Relaxed structures: KNaIn2Br4

In KNaIn2Br4, every K atom was replaced by Rb or Cs. Each began in the structure of KNaIn2Br4, and the atoms and the lattice relaxed within its symmetry.

KNaIn2Br4 (P2/m), relaxed in r2SCAN:
{"group": "P2/m", "cell": {"a": 7.856, "b": 4.528, "c": 8.085, "beta": 108.79}, "sites": [["Br", "2m", 0.2693, 0, 0.7727], ["Br", "2n", 0.2585, 0.5, 0.234], ["In", "1f", 0, 0.5, 0.5], ["In", "1g", 0.5, 0, 0.5], ["K", "1a", 0, 0, 0], ["Na", "1e", 0.5, 0.5, 0]]}

KNaIn2Br4 (P2/m), relaxed in r2SCAN+SOC:
{"group": "P2/m", "cell": {"a": 7.855, "b": 4.527, "c": 8.085, "beta": 108.79}, "sites": [["Br", "2m", 0.2692, 0, 0.7727], ["Br", "2n", 0.2586, 0.5, 0.234], ["In", "1f", 0, 0.5, 0.5], ["In", "1g", 0.5, 0, 0.5], ["K", "1a", 0, 0, 0], ["Na", "1e", 0.5, 0.5, 0]]}

RbNaIn2Br4 (P2/m), relaxed in PBEsol:
{"group": "P2/m", "cell": {"a": 7.922, "b": 4.566, "c": 7.998, "beta": 109.16}, "sites": [["Br", "2m", 0.2692, 0, 0.7631], ["Br", "2n", 0.2673, 0.5, 0.2458], ["In", "1f", 0, 0.5, 0.5], ["In", "1g", 0.5, 0, 0.5], ["Na", "1e", 0.5, 0.5, 0], ["Rb", "1a", 0, 0, 0]]}

RbNaIn2Br4 (P2/m), relaxed in r2SCAN+SOC:
{"group": "P2/m", "cell": {"a": 8.024, "b": 4.615, "c": 8.128, "beta": 109.05}, "sites": [["Br", "2m", 0.2716, 0, 0.7666], ["Br", "2n", 0.2691, 0.5, 0.2417], ["In", "1f", 0, 0.5, 0.5], ["In", "1g", 0.5, 0, 0.5], ["Na", "1e", 0.5, 0.5, 0], ["Rb", "1a", 0, 0, 0]]}

RbNaIn2Br4 (P2/m), relaxed in HSE06:
{"group": "P2/m", "cell": {"a": 8.107, "b": 4.676, "c": 8.165, "beta": 109.23}, "sites": [["Br", "2m", 0.2694, 0, 0.7647], ["Br", "2n", 0.2685, 0.5, 0.2416], ["In", "1f", 0, 0.5, 0.5], ["In", "1g", 0.5, 0, 0.5], ["Na", "1e", 0.5, 0.5, 0], ["Rb", "1a", 0, 0, 0]]}

CsNaIn2Br4 (P2/m), unstable to distortion according to a learned potential, relaxed in PBEsol:
{"group": "P2/m", "cell": {"a": 8.066, "b": 4.658, "c": 8.116, "beta": 109.38}, "sites": [["Br", "2m", 0.2478, 0, 0.7321], ["Br", "2n", 0.251, 0.5, 0.2826], ["Cs", "1a", 0, 0, 0], ["In", "1e", 0.5, 0.5, 0], ["In", "1g", 0.5, 0, 0.5], ["Na", "1f", 0, 0.5, 0.5]]}

CsNaIn2Br4 (P2/m), unstable to distortion according to a learned potential, relaxed in r2SCAN+SOC:
{"group": "P2/m", "cell": {"a": 8.164, "b": 4.734, "c": 8.293, "beta": 109.84}, "sites": [["Br", "2m", 0.2486, 0, 0.7332], ["Br", "2n", 0.2425, 0.5, 0.2906], ["Cs", "1a", 0, 0, 0], ["In", "1e", 0.5, 0.5, 0], ["In", "1g", 0.5, 0, 0.5], ["Na", "1f", 0, 0.5, 0.5]]}

CsNaIn2Br4 (P2/m), unstable to distortion according to a learned potential, relaxed in HSE06:
{"group": "P2/m", "cell": {"a": 8.243, "b": 4.786, "c": 8.345, "beta": 109.9}, "sites": [["Br", "2m", 0.2529, 0, 0.7386], ["Br", "2n", 0.2386, 0.5, 0.2917], ["Cs", "1a", 0, 0, 0], ["In", "1e", 0.5, 0.5, 0], ["In", "1g", 0.5, 0, 0.5], ["Na", "1f", 0, 0.5, 0.5]]}

RbNaIn2Br4 (P2/m), held on the lattice of KNaIn2Br4, relaxed in r2SCAN:
{"group": "P2/m", "cell": {"a": 7.856, "b": 4.528, "c": 8.086, "beta": 108.8}, "sites": [["Br", "2m", 0.2736, 0, 0.7687], ["Br", "2n", 0.2694, 0.5, 0.2413], ["In", "1f", 0, 0.5, 0.5], ["In", "1g", 0.5, 0, 0.5], ["Na", "1e", 0.5, 0.5, 0], ["Rb", "1a", 0, 0, 0]]}

RbNaIn2Br4 (P2/m), held on the lattice of KNaIn2Br4, relaxed in PBEsol:
{"group": "P2/m", "cell": {"a": 7.782, "b": 4.49, "c": 7.938, "beta": 109.01}, "sites": [["Br", "2m", 0.271, 0, 0.7651], ["Br", "2n", 0.2677, 0.5, 0.2448], ["In", "1f", 0, 0.5, 0.5], ["In", "1g", 0.5, 0, 0.5], ["Na", "1e", 0.5, 0.5, 0], ["Rb", "1a", 0, 0, 0]]}

RbNaIn2Br4 (P2/m), held on the lattice of KNaIn2Br4, relaxed in r2SCAN+SOC:
{"group": "P2/m", "cell": {"a": 7.855, "b": 4.528, "c": 8.086, "beta": 108.8}, "sites": [["Br", "2m", 0.2735, 0, 0.7686], ["Br", "2n", 0.2694, 0.5, 0.2414], ["In", "1f", 0, 0.5, 0.5], ["In", "1g", 0.5, 0, 0.5], ["Na", "1e", 0.5, 0.5, 0], ["Rb", "1a", 0, 0, 0]]}

RbNaIn2Br4 (P2/m), held on the lattice of KNaIn2Br4, relaxed in HSE06:
{"group": "P2/m", "cell": {"a": 7.962, "b": 4.596, "c": 8.101, "beta": 109.07}, "sites": [["Br", "2m", 0.2715, 0, 0.767], ["Br", "2n", 0.2685, 0.5, 0.2415], ["In", "1f", 0, 0.5, 0.5], ["In", "1g", 0.5, 0, 0.5], ["Na", "1e", 0.5, 0.5, 0], ["Rb", "1a", 0, 0, 0]]}
